Relaxed structures: SnSi3

Biaxial strain was applied to SnSi3 in the (0001) plane. Positive strain is tensile. The atoms and the rest of the lattice relaxed, so that the only stress is the imposed one.

SnSi3 (P3m1), -1.6% biaxial strain in the (0001) plane, relaxed in PBE (Quantum ESPRESSO):
{"group": "P3m1", "cell": {"a": 3.99, "c": 6.769}, "sites": [["Si", "1a", 0, 0, 0.9549], ["Si", "1c", "2/3", "1/3", 0.0638], ["Si", "1c", "2/3", "1/3", 0.4136], ["Sn", "1a", 0, 0, 0.5677]]}

SnSi3 (P3m1), -0.8% biaxial strain in the (0001) plane, relaxed in PBE (Quantum ESPRESSO):
{"group": "P3m1", "cell": {"a": 4.023, "c": 6.748}, "sites": [["Si", "1a", 0, 0, 0.9552], ["Si", "1c", "2/3", "1/3", 0.0635], ["Si", "1c", "2/3", "1/3", 0.415], ["Sn", "1a", 0, 0, 0.5663]]}

SnSi3 (P3m1), +0.8% biaxial strain in the (0001) plane, relaxed in PBE (Quantum ESPRESSO):
{"group": "P3m1", "cell": {"a": 4.088, "c": 6.711}, "sites": [["Si", "1a", 0, 0, 0.9561], ["Si", "1c", "2/3", "1/3", 0.0627], ["Si", "1c", "2/3", "1/3", 0.417], ["Sn", "1a", 0, 0, 0.5642]]}

SnSi3 (P3m1), +1.6% biaxial strain in the (0001) plane, relaxed in PBE (Quantum ESPRESSO):
{"group": "P3m1", "cell": {"a": 4.12, "c": 6.693}, "sites": [["Si", "1a", 0, 0, 0.9566], ["Si", "1c", "2/3", "1/3", 0.0622], ["Si", "1c", "2/3", "1/3", 0.4178], ["Sn", "1a", 0, 0, 0.5633]]}

SnSi3 (P3m1), +1.6% biaxial strain in the (0001) plane, other dimensions held, relaxed in PBE (Quantum ESPRESSO):
{"group": "P3m1", "cell": {"a": 4.12, "c": 6.729}, "sites": [["Si", "1a", 0, 0, 0.9563], ["Si", "1c", "2/3", "1/3", 0.0627], ["Si", "1c", "2/3", "1/3", 0.4175], ["Sn", "1a", 0, 0, 0.5635]]}
